Relaxed structures: RbBe2F5

Shear strain was applied to RbBe2F5 between [001] and [010]. The strain is the decrease of the right angle between them, in hundredths of a radian. Only the atoms relaxed in the strained cells.

RbBe2F5 (C2), relaxed in PBEsol+D3(BJ) (GPAW):
{"group": "C2", "cell": {"a": 8.161, "b": 4.42, "c": 6.062, "beta": 95.43}, "sites": [["Be", "4c", 0.1655, 0.5607, 0.0906], ["F", "2a", 0, 0.7284, 0], ["F", "4c", 0.1618, 0.4494, 0.3246], ["F", "4c", 0.1917, 0.3026, 0.9172], ["Rb", "2b", 0, 0.9697, 0.5]]}

RbBe2F5 (C2), relaxed in MS0 (VASP):
{"group": "C2", "cell": {"a": 8.183, "b": 4.532, "c": 6.214, "beta": 94.0}, "sites": [["Be", "4c", 0.1656, 0.5562, 0.0893], ["F", "2a", 0, 0.7023, 0], ["F", "4c", 0.1622, 0.4681, 0.3199], ["F", "4c", 0.1969, 0.2926, 0.9353], ["Rb", "2b", 0, 0.9874, 0.5]]}

RbBe2F5 (C2), relaxed in HISS (our DFT code):
{"group": "C2", "cell": {"a": 8.17, "b": 4.591, "c": 6.316, "beta": 93.2}, "sites": [["Be", "4c", 0.1656, 0.5526, 0.0891], ["F", "2a", 0, 0.6909, 0], ["F", "4c", 0.1624, 0.4819, 0.3189], ["F", "4c", 0.1968, 0.2816, 0.9475], ["Rb", "2b", 0, 0.0001, 0.5]]}

RbBe2F5 (C2), +2.25% shear strain between [001] and [010], relaxed in r2SCAN (our DFT code) (doubtful: two programs disagree under PBEsol):
8
Lattice="-0.0505 -4.4788 -0.0005 -0.2733 2.2365 -4.0802 6.1486 0.0691 0.0581" pbc="T T T"
F 0.906 -0.211 -2.793
Be 2.319 0.258 -2.776
F 3.342 -0.897 -2.526
F 2.463 -3.131 -1.662
Be 3.484 -1.975 -1.39
F 4.901 -2.423 -1.324
F 3.011 -1.288 -0.052
Rb 6.14 -0.074 0.009

RbBe2F5 (C2), +2.25% shear strain between [001] and [010], relaxed in PBEsol (our DFT code) (doubtful: two programs disagree under PBEsol):
8
Lattice="-0.0512 -4.5503 0 -0.2388 2.2722 -4.0677 6.2388 0.0702 -0.0001" pbc="T T T"
F 0.922 -0.138 -2.79
Be 2.371 0.238 -2.795
F 3.331 -0.984 -2.578
F 2.607 -3.254 -1.665
F 5.009 -2.38 -1.357
Be 3.557 -2.028 -1.419
F 3.044 -1.354 -0.087
Rb -0.002 -0.066 -0.044

RbBe2F5 (C2), +4.5% shear strain between [001] and [010], relaxed in r2SCAN (our DFT code) (doubtful: two programs disagree under PBEsol):
8
Lattice="-0.1009 -4.4788 -0.001 -0.2481 2.2335 -4.08 6.1486 0.1382 0.0581" pbc="T T T"
F 0.909 -0.189 -2.773
Be 2.32 0.288 -2.781
F 3.342 -0.869 -2.541
F 2.442 -3.097 -1.678
Be 3.459 -1.939 -1.396
F 4.879 -2.374 -1.306
F 2.96 -1.256 -0.066
Rb -0.005 -0.143 -0.032

RbBe2F5 (C2), +4.5% shear strain between [001] and [010], relaxed in PBEsol (our DFT code) (doubtful: two programs disagree under PBEsol):
8
Lattice="-0.1024 -4.5503 0 -0.2133 2.2692 -4.0677 6.2388 0.1404 -0.0001" pbc="T T T"
F 0.924 -0.114 -2.761
Be 2.371 0.266 -2.802
F 3.328 -0.96 -2.602
F 2.597 -3.227 -1.685
Be 3.532 -1.991 -1.426
F 4.987 -2.321 -1.33
F 2.979 -1.323 -0.107
Rb 0.006 -0.059 -0.021

RbBe2F5 (C2), +6.75% shear strain between [001] and [010], relaxed in r2SCAN (our DFT code) (doubtful: two programs disagree under PBEsol):
8
Lattice="-0.1514 -4.4788 -0.0014 -0.2229 2.2306 -4.0798 6.1486 0.2073 0.0581" pbc="T T T"
F 0.911 -0.164 -2.753
Be 2.321 0.317 -2.786
F 3.339 -0.844 -2.559
F 2.425 -3.066 -1.693
Be 3.435 -1.904 -1.401
F 4.857 -2.321 -1.288
F 2.909 -1.224 -0.08
Rb -0.004 -0.14 -0.016

RbBe2F5 (C2), +6.75% shear strain between [001] and [010], relaxed in PBEsol (our DFT code) (doubtful: two programs disagree under PBEsol):
8
Lattice="-0.1536 -4.5503 0 -0.1877 2.2662 -4.0677 6.2388 0.2106 -0.0001" pbc="T T T"
Rb -0.176 2.213 -4.067
Be 2.372 0.294 -2.809
F 0.926 -0.088 -2.734
F 3.325 -0.937 -2.624
F 2.586 -3.199 -1.705
Be 3.506 -1.955 -1.433
F 4.964 -2.263 -1.305
F 2.917 -1.294 -0.126

RbBe2F5 (C2), +6.75% shear strain between [001] and [010], relaxed in PBEsol+D3(BJ) (GPAW):
8
Lattice="-0.1493 -4.4179 -0.0024 -0.2464 2.2003 -4.0681 6.0633 0.2044 0.098" pbc="T T T"
Be 2.257 0.318 -2.762
F 0.843 -0.198 -2.745
F 3.316 -0.831 -2.566
F 2.338 -3.023 -1.627
Be 3.39 -1.871 -1.371
F 4.822 -2.308 -1.251
F 2.872 -1.139 -0.056
Rb 6.055 0.038 0.074

RbBe2F5 (C2), +6.75% shear strain between [001] and [010], relaxed in MS0 (VASP):
8
Lattice="-0.153 -4.5283 -0.0005 -0.1991 2.2553 -4.0825 6.2172 0.2095 0.0185" pbc="T T T"
Be 2.359 0.302 -2.809
F 0.93 -0.112 -2.744
F 3.329 -0.902 -2.597
F 2.545 -3.152 -1.722
Be 3.487 -1.938 -1.427
F 4.93 -2.276 -1.303
F 2.917 -1.289 -0.112
Rb 0.003 -0.082 -0.005

RbBe2F5 (C2), +6.75% shear strain between [001] and [010], relaxed in HISS (our DFT code):
8
Lattice="-0.1556 -4.5901 0.0008 -0.1701 2.286 -4.0769 6.3209 0.2124 -0.031" pbc="T T T"
Rb -0.159 2.275 -4.066
Be 2.422 0.285 -2.83
F 0.971 -0.034 -2.723
F 3.319 -0.978 -2.64
F 2.711 -3.262 -1.753
Be 3.556 -1.982 -1.458
F 5.017 -2.225 -1.323
F 2.937 -1.37 -0.152

RbBe2F5 (C2), +6.75% shear strain between [001] and [010], relaxed in HSE06 (our DFT code):
8
Lattice="-0.1564 -4.6031 0.0008 -0.1692 2.2925 -4.0924 6.3527 0.213 -0.0338" pbc="T T T"
Rb -0.159 2.277 -4.086
Be 2.439 0.287 -2.841
F 0.986 -0.038 -2.74
F 3.342 -0.971 -2.641
F 2.712 -3.262 -1.764
Be 3.571 -1.988 -1.463
F 5.033 -2.243 -1.335
F 2.959 -1.375 -0.15
